Relaxed structures: CsLuTe2

In CsLuTe2, every Cs atom was replaced by Na, K, Rb or Tl. Each began in the structure of CsLuTe2, and the atoms and the lattice relaxed within its symmetry.

CsLuTe2 (P63/mmc), relaxed in PBEsol (our DFT code):
{"group": "P6_3/mmc", "cell": {"a": 4.391, "c": 17.466}, "sites": [["Cs", "2c", "1/3", "2/3", 0.25], ["Lu", "2a", 0, 0, 0], ["Te", "4f", "1/3", "2/3", 0.5946]]}

CsLuTe2 (P63/mmc), relaxed in LDA (VASP):
{"group": "P6_3/mmc", "cell": {"a": 4.342, "c": 17.278}, "sites": [["Cs", "2c", "1/3", "2/3", 0.25], ["Lu", "2a", 0, 0, 0], ["Te", "4f", "1/3", "2/3", 0.5953]]}

CsLuTe2 (P63/mmc), relaxed in BEEF-vdW (VASP):
{"group": "P6_3/mmc", "cell": {"a": 4.522, "c": 17.977}, "sites": [["Cs", "2c", "1/3", "2/3", 0.25], ["Lu", "2a", 0, 0, 0], ["Te", "4f", "1/3", "2/3", 0.593]]}

CsLuTe2 (P63/mmc), relaxed in r2SCAN+SOC (our DFT code):
{"group": "P6_3/mmc", "cell": {"a": 4.458, "c": 17.767}, "sites": [["Cs", "2c", "1/3", "2/3", 0.25], ["Lu", "2a", 0, 0, 0], ["Te", "4f", "1/3", "2/3", 0.5933]]}

CsLuTe2 (P63/mmc), relaxed in CAM-B3LYP+SOC (our DFT code):
{"group": "P6_3/mmc", "cell": {"a": 4.512, "c": 17.825}, "sites": [["Cs", "2c", "1/3", "2/3", 0.25], ["Lu", "2a", 0, 0, 0], ["Te", "4f", "1/3", "2/3", 0.5927]]}

NaLuTe2 (P63/mmc), relaxed in PBEsol (our DFT code):
{"group": "P6_3/mmc", "cell": {"a": 4.272, "c": 15.28}, "sites": [["Lu", "2a", 0, 0, 0], ["Na", "2c", "1/3", "2/3", 0.25], ["Te", "4f", "1/3", "2/3", 0.6121]]}

NaLuTe2 (P63/mmc), relaxed in LDA (VASP):
{"group": "P6_3/mmc", "cell": {"a": 4.229, "c": 15.051}, "sites": [["Lu", "2a", 0, 0, 0], ["Na", "2c", "1/3", "2/3", 0.25], ["Te", "4f", "1/3", "2/3", 0.6132]]}

NaLuTe2 (P63/mmc), relaxed in BEEF-vdW (VASP):
{"group": "P6_3/mmc", "cell": {"a": 4.367, "c": 15.532}, "sites": [["Lu", "2a", 0, 0, 0], ["Na", "2c", "1/3", "2/3", 0.25], ["Te", "4f", "1/3", "2/3", 0.6123]]}

NaLuTe2 (P63/mmc), relaxed in r2SCAN+SOC (our DFT code):
{"group": "P6_3/mmc", "cell": {"a": 4.326, "c": 15.416}, "sites": [["Lu", "2a", 0, 0, 0], ["Na", "2c", "1/3", "2/3", 0.25], ["Te", "4f", "1/3", "2/3", 0.6115]]}

NaLuTe2 (P63/mmc), relaxed in CAM-B3LYP+SOC (our DFT code):
{"group": "P6_3/mmc", "cell": {"a": 4.36, "c": 15.469}, "sites": [["Lu", "2a", 0, 0, 0], ["Na", "2c", "1/3", "2/3", 0.25], ["Te", "4f", "1/3", "2/3", 0.6112]]}

KLuTe2 (P63/mmc), relaxed in PBEsol (our DFT code):
{"group": "P6_3/mmc", "cell": {"a": 4.342, "c": 16.274}, "sites": [["K", "2c", "1/3", "2/3", 0.25], ["Lu", "2a", 0, 0, 0], ["Te", "4f", "1/3", "2/3", 0.603]]}

KLuTe2 (P63/mmc), relaxed in r2SCAN (our DFT code):
{"group": "P6_3/mmc", "cell": {"a": 4.406, "c": 16.443}, "sites": [["K", "2c", "1/3", "2/3", 0.25], ["Lu", "2a", 0, 0, 0], ["Te", "4f", "1/3", "2/3", 0.6024]]}

KLuTe2 (P63/mmc), relaxed in LDA (VASP):
{"group": "P6_3/mmc", "cell": {"a": 4.295, "c": 15.999}, "sites": [["K", "2c", "1/3", "2/3", 0.25], ["Lu", "2a", 0, 0, 0], ["Te", "4f", "1/3", "2/3", 0.6043]]}

KLuTe2 (P63/mmc), relaxed in BEEF-vdW (VASP):
{"group": "P6_3/mmc", "cell": {"a": 4.46, "c": 16.682}, "sites": [["K", "2c", "1/3", "2/3", 0.25], ["Lu", "2a", 0, 0, 0], ["Te", "4f", "1/3", "2/3", 0.6018]]}

KLuTe2 (P63/mmc), relaxed in r2SCAN+SOC (our DFT code):
{"group": "P6_3/mmc", "cell": {"a": 4.403, "c": 16.442}, "sites": [["K", "2c", "1/3", "2/3", 0.25], ["Lu", "2a", 0, 0, 0], ["Te", "4f", "1/3", "2/3", 0.6023]]}

KLuTe2 (P63/mmc), relaxed in CAM-B3LYP+SOC (our DFT code):
{"group": "P6_3/mmc", "cell": {"a": 4.442, "c": 16.495}, "sites": [["K", "2c", "1/3", "2/3", 0.25], ["Lu", "2a", 0, 0, 0], ["Te", "4f", "1/3", "2/3", 0.602]]}

RbLuTe2 (P63/mmc), relaxed in HSE06 (our DFT code):
{"group": "P6_3/mmc", "cell": {"a": 4.446, "c": 17.035}, "sites": [["Lu", "2a", 0, 0, 0], ["Rb", "2c", "1/3", "2/3", 0.25], ["Te", "4f", "1/3", "2/3", 0.5981]]}

RbLuTe2 (P63/mmc), relaxed in PBEsol (our DFT code):
{"group": "P6_3/mmc", "cell": {"a": 4.37, "c": 16.805}, "sites": [["Lu", "2a", 0, 0, 0], ["Rb", "2c", "1/3", "2/3", 0.25], ["Te", "4f", "1/3", "2/3", 0.5989]]}

RbLuTe2 (P63/mmc), relaxed in r2SCAN (our DFT code):
{"group": "P6_3/mmc", "cell": {"a": 4.436, "c": 17.02}, "sites": [["Lu", "2a", 0, 0, 0], ["Rb", "2c", "1/3", "2/3", 0.25], ["Te", "4f", "1/3", "2/3", 0.5981]]}

RbLuTe2 (P63/mmc), relaxed in LDA (VASP):
{"group": "P6_3/mmc", "cell": {"a": 4.324, "c": 16.56}, "sites": [["Lu", "2a", 0, 0, 0], ["Rb", "2c", "1/3", "2/3", 0.25], ["Te", "4f", "1/3", "2/3", 0.5999]]}

RbLuTe2 (P63/mmc), relaxed in BEEF-vdW (VASP):
{"group": "P6_3/mmc", "cell": {"a": 4.495, "c": 17.268}, "sites": [["Lu", "2a", 0, 0, 0], ["Rb", "2c", "1/3", "2/3", 0.25], ["Te", "4f", "1/3", "2/3", 0.5975]]}

RbLuTe2 (P63/mmc), relaxed in r2SCAN+SOC (our DFT code):
{"group": "P6_3/mmc", "cell": {"a": 4.433, "c": 17.017}, "sites": [["Lu", "2a", 0, 0, 0], ["Rb", "2c", "1/3", "2/3", 0.25], ["Te", "4f", "1/3", "2/3", 0.598]]}

RbLuTe2 (P63/mmc), relaxed in CAM-B3LYP+SOC (our DFT code):
{"group": "P6_3/mmc", "cell": {"a": 4.477, "c": 17.067}, "sites": [["Lu", "2a", 0, 0, 0], ["Rb", "2c", "1/3", "2/3", 0.25], ["Te", "4f", "1/3", "2/3", 0.5977]]}

TlLuTe2 (P63/mmc), relaxed in PBEsol (our DFT code):
{"group": "P6_3/mmc", "cell": {"a": 4.273, "c": 16.192}, "sites": [["Lu", "2a", 0, 0, 0], ["Te", "4f", "1/3", "2/3", 0.6062], ["Tl", "2c", "1/3", "2/3", 0.25]]}

TlLuTe2 (P63/mmc), relaxed in r2SCAN (our DFT code):
{"group": "P6_3/mmc", "cell": {"a": 4.356, "c": 16.475}, "sites": [["Lu", "2a", 0, 0, 0], ["Te", "4f", "1/3", "2/3", 0.6038], ["Tl", "2c", "1/3", "2/3", 0.25]]}

TlLuTe2 (P63/mmc), relaxed in LDA (VASP):
{"group": "P6_3/mmc", "cell": {"a": 4.224, "c": 16.0}, "sites": [["Lu", "2a", 0, 0, 0], ["Te", "4f", "1/3", "2/3", 0.6073], ["Tl", "2c", "1/3", "2/3", 0.25]]}

TlLuTe2 (P63/mmc), relaxed in BEEF-vdW (VASP):
{"group": "P6_3/mmc", "cell": {"a": 4.419, "c": 16.76}, "sites": [["Lu", "2a", 0, 0, 0], ["Te", "4f", "1/3", "2/3", 0.6026], ["Tl", "2c", "1/3", "2/3", 0.25]]}

TlLuTe2 (P63/mmc), relaxed in r2SCAN+SOC (our DFT code):
{"group": "P6_3/mmc", "cell": {"a": 4.349, "c": 16.429}, "sites": [["Lu", "2a", 0, 0, 0], ["Te", "4f", "1/3", "2/3", 0.6042], ["Tl", "2c", "1/3", "2/3", 0.25]]}

TlLuTe2 (P63/mmc), relaxed in CAM-B3LYP+SOC (our DFT code):
{"group": "P6_3/mmc", "cell": {"a": 4.42, "c": 16.609}, "sites": [["Lu", "2a", 0, 0, 0], ["Te", "4f", "1/3", "2/3", 0.602], ["Tl", "2c", "1/3", "2/3", 0.25]]}

TlLuTe2 (P63/mmc), held on the lattice of CsLuTe2, relaxed in HSE06 (our DFT code):
{"group": "P6_3/mmc", "cell": {"a": 4.474, "c": 17.724}, "sites": [["Lu", "2a", 0, 0, 0], ["Te", "4f", "1/3", "2/3", 0.5976], ["Tl", "2c", "1/3", "2/3", 0.25]]}

TlLuTe2 (P63/mmc), held on the lattice of CsLuTe2, relaxed in PBEsol (our DFT code):
{"group": "P6_3/mmc", "cell": {"a": 4.391, "c": 17.466}, "sites": [["Lu", "2a", 0, 0, 0], ["Te", "4f", "1/3", "2/3", 0.5995], ["Tl", "2c", "1/3", "2/3", 0.25]]}

TlLuTe2 (P63/mmc), held on the lattice of CsLuTe2, relaxed in r2SCAN (our DFT code):
{"group": "P6_3/mmc", "cell": {"a": 4.461, "c": 17.77}, "sites": [["Lu", "2a", 0, 0, 0], ["Te", "4f", "1/3", "2/3", 0.5975], ["Tl", "2c", "1/3", "2/3", 0.25]]}

TlLuTe2 (P63/mmc), held on the lattice of CsLuTe2, relaxed in LDA (VASP):
{"group": "P6_3/mmc", "cell": {"a": 4.342, "c": 17.278}, "sites": [["Lu", "2a", 0, 0, 0], ["Te", "4f", "1/3", "2/3", 0.6007], ["Tl", "2c", "1/3", "2/3", 0.25]]}

TlLuTe2 (P63/mmc), held on the lattice of CsLuTe2, relaxed in BEEF-vdW (VASP):
{"group": "P6_3/mmc", "cell": {"a": 4.522, "c": 17.977}, "sites": [["Lu", "2a", 0, 0, 0], ["Te", "4f", "1/3", "2/3", 0.5967], ["Tl", "2c", "1/3", "2/3", 0.25]]}

TlLuTe2 (P63/mmc), held on the lattice of CsLuTe2, relaxed in r2SCAN+SOC (our DFT code):
{"group": "P6_3/mmc", "cell": {"a": 4.458, "c": 17.767}, "sites": [["Lu", "2a", 0, 0, 0], ["Te", "4f", "1/3", "2/3", 0.5975], ["Tl", "2c", "1/3", "2/3", 0.25]]}

TlLuTe2 (P63/mmc), held on the lattice of CsLuTe2, relaxed in CAM-B3LYP+SOC (our DFT code):
{"group": "P6_3/mmc", "cell": {"a": 4.512, "c": 17.828}, "sites": [["Lu", "2a", 0, 0, 0], ["Te", "4f", "1/3", "2/3", 0.5962], ["Tl", "2c", "1/3", "2/3", 0.25]]}
